Monoclinic Nb4Co3Ni3Al2 from first principles

Nb4Co3Ni3Al2 was modelled from Nb2Co3Al (P63/mmc) by replacing 50% of the Co by Ni in an ordered pattern.

Method
The DFT code relaxed the cell in r2SCAN, with the DFT code's soft PAW datasets, plane waves to 500 eV, Gaussian smearing of 0.1 eV. A copy was also relaxed with the hybrid HSE06 and PBEsol.

Computing times, on virtual CPUs of a shared AMD EPYC server
Method | k-points | One run
r2SCAN | 7×7×4 | 3.1 min on 1 CPU
PBEsol | 7×7×4 | 2 min on 1 CPU
r2SCAN+rVV10 | 7×7×4 | 1.9 min on 1 CPU
HSE06 | 7×7×4 | 1.9 min on 8 CPUs
One run is the wall time to compute the 12-atom cell from scratch, at fixed geometry with those k-points, plus any analysis of its bands, orbitals and charges, which differs between methods.

The properties listed below are for a state with no moment on Co or Ni. HSE06 tends to make a metal's bands too wide and its moments too large, so a GGA is often nearer to measurement. The density of states is a broadened average over interpolated bands, and can be 20% or more from the value at the Fermi level itself.

Structure
The crystal is monoclinic (Pm). Its primitive cell in POSCAR format:
Nb4Co3Ni3Al2
1.0
4.9053 0.0139 0
-2.4406 4.1988 0
0 0 7.6472
Al Ni Co Nb
2 3 3 4
Direct
0.9991 0.0005 0.0004
0.9991 0.0005 0.4996
0.831 0.6584 0.25
0.1666 0.3371 0.75
0.8363 0.1763 0.25
0.1758 0.8277 0.75
0.3521 0.1718 0.25
0.6542 0.8191 0.75
0.333 0.6728 0.0574
0.6599 0.3315 0.9372
0.6599 0.3315 0.5628
0.333 0.6728 0.4426

Stability
At 0 K, PBEsol finds no imaginary vibration at the zone centre.

Properties
Property | r2SCAN | HSE06 | PBEsol
Formation energy (eV/atom) | −0.283 | −0.115 | −0.353
Volume per atom (Å³) | 13.15 | 13.02 | 12.97
Bulk modulus (GPa) | 213 | n/a | 216
Density of states within 0.4 eV of E_F (states/eV per atom) | 1.12 | 0.75 | 1.18
Shear modulus (GPa) | 99 | n/a | 101

It has no band gap in r2SCAN, and the states at the Fermi level are mainly Nb d and Co d. It has none in HSE06 either. The machine-learned potential MACE-MPA-0 disagrees on the shear modulus, giving 73 GPa.